Computed properties of Ti4CP (I-4m2)

Ti4CP was derived from Ti4CN (I-4m2; itself made from Ti2N by substitution) by replacing N by P.

PBEsol: plane-wave DFT (GPAW), gave the structure
SevenNet-l3i5: machine-learned potential, relaxed for itself

Computing times, on virtual CPUs of a shared server
Method | k-points | One run
PBEsol (GPAW) | 12×12×12 | 4.4 min on 8 CPUs
r2SCAN (VASP) | 12×12×12 | not given
SevenNet-l3i5 | n/a | under 1 s on 1 CPU
One run is the wall time to compute the 6-atom cell from scratch, at fixed geometry with those k-points, plus any analysis of its bands, orbitals and charges, which differs between methods.

The density of states is a broadened average over interpolated bands, and can be 20% or more from the value at the Fermi level itself. The formation energy's elemental references include diamond-cubic C and orthorhombic P.

Property | Method and value
Formation energy (eV/atom) | PBEsol gives −0.532, SevenNet-l3i5 gives −0.613
Volume per atom (Å³) | PBEsol gives 15.32, SevenNet-l3i5 gives 15.09
Bulk modulus (GPa) | SevenNet-l3i5 gives 94
Density of states at E_F (states/eV per atom) | PBEsol gives 0.80

It has no band gap in PBEsol, and the states at the Fermi level are mainly Ti d.

At 0 K, SevenNet-l3i5 finds no imaginary vibration in a supercell of 48 atoms.

The crystal is tetragonal (I-4m2). Its primitive cell in extended XYZ format, in Å:
6
Lattice="-2.2449 4.5585 -2.2449 2.2449 4.5585 2.2449 2.2449 -4.5585 -2.2449" pbc="T T T"
C 0 0 0
P 0 2.279 -2.245
Ti 2.245 0.042 0
Ti 0 2.043 0
Ti 2.245 4.517 0
Ti 0 7.074 0